Relaxed structures: Rh2Pt5

A uniaxial stress strained Rh2Pt5 along [100]. Positive strain is tensile. Indices refer to the conventional cell of the ordered crystal (C2/m). On the cubic axes of the simpler crystal in which Rh and Pt aren't told apart, [100] is of the type <210>. The atoms and the rest of the lattice relaxed, so that the only stress is the imposed one.

Rh2Pt5 (C2/m), relaxed in PBEsol (VASP):
{"group": "C2/m", "cell": {"a": 8.668, "b": 3.876, "c": 6.138, "beta": 98.22}, "sites": [["Pt", "2a", 0, 0, 0], ["Pt", "4i", 0.0715, 0.5, 0.7187], ["Pt", "4i", 0.1442, 0, 0.4279], ["Rh", "4i", 0.2158, 0.5, 0.1396]]}

Rh2Pt5 (C2/m), -1% uniaxial strain along [100], relaxed in r2SCAN (VASP):
{"group": "C2/m", "cell": {"a": 8.64, "b": 3.92, "c": 6.206, "beta": 98.37}, "sites": [["Pt", "2a", 0, 0, 0], ["Pt", "4i", 0.0711, 0.5, 0.719], ["Pt", "4i", 0.1443, 0, 0.4278], ["Rh", "4i", 0.216, 0.5, 0.1392]]}

Rh2Pt5 (C2/m), -1% uniaxial strain along [100], relaxed in PBEsol (VASP):
{"group": "C2/m", "cell": {"a": 8.58, "b": 3.894, "c": 6.158, "beta": 98.34}, "sites": [["Pt", "2a", 0, 0, 0], ["Pt", "4i", 0.0714, 0.5, 0.7188], ["Pt", "4i", 0.1442, 0, 0.4278], ["Rh", "4i", 0.2157, 0.5, 0.1395]]}

Rh2Pt5 (C2/m), +1% uniaxial strain along [100], relaxed in r2SCAN (VASP):
{"group": "C2/m", "cell": {"a": 8.815, "b": 3.886, "c": 6.165, "beta": 98.26}, "sites": [["Pt", "2a", 0, 0, 0], ["Pt", "4i", 0.0712, 0.5, 0.7189], ["Pt", "4i", 0.1445, 0, 0.4281], ["Rh", "4i", 0.2164, 0.5, 0.1395]]}

Rh2Pt5 (C2/m), +1% uniaxial strain along [100], relaxed in PBEsol (VASP):
{"group": "C2/m", "cell": {"a": 8.754, "b": 3.859, "c": 6.122, "beta": 98.21}, "sites": [["Pt", "2a", 0, 0, 0], ["Pt", "4i", 0.0715, 0.5, 0.7186], ["Pt", "4i", 0.1443, 0, 0.4279], ["Rh", "4i", 0.216, 0.5, 0.1397]]}

Rh2Pt5 (C2/m), +2% uniaxial strain along [100], relaxed in r2SCAN (VASP):
{"group": "C2/m", "cell": {"a": 8.902, "b": 3.868, "c": 6.15, "beta": 98.41}, "sites": [["Pt", "2a", 0, 0, 0], ["Pt", "4i", 0.0711, 0.5, 0.7189], ["Pt", "4i", 0.1446, 0, 0.4283], ["Rh", "4i", 0.2167, 0.5, 0.1397]]}

Rh2Pt5 (C2/m), +2% uniaxial strain along [100], relaxed in PBEsol (VASP):
{"group": "C2/m", "cell": {"a": 8.841, "b": 3.841, "c": 6.109, "beta": 98.3}, "sites": [["Pt", "2a", 0, 0, 0], ["Pt", "4i", 0.0715, 0.5, 0.7185], ["Pt", "4i", 0.1444, 0, 0.428], ["Rh", "4i", 0.2162, 0.5, 0.1398]]}

Rh2Pt5 (C2/m), +2% uniaxial strain along [100], other dimensions held, relaxed in r2SCAN (VASP):
{"group": "C2/m", "cell": {"a": 8.902, "b": 3.904, "c": 6.186, "beta": 98.41}, "sites": [["Pt", "2a", 0, 0, 0], ["Pt", "4i", 0.0711, 0.5, 0.719], ["Pt", "4i", 0.1446, 0, 0.4283], ["Rh", "4i", 0.2166, 0.5, 0.1396]]}

Rh2Pt5 (C2/m), +2% uniaxial strain along [100], other dimensions held, relaxed in PBEsol (VASP):
{"group": "C2/m", "cell": {"a": 8.841, "b": 3.877, "c": 6.141, "beta": 98.39}, "sites": [["Pt", "2a", 0, 0, 0], ["Pt", "4i", 0.0714, 0.5, 0.7186], ["Pt", "4i", 0.1444, 0, 0.428], ["Rh", "4i", 0.2162, 0.5, 0.1397]]}
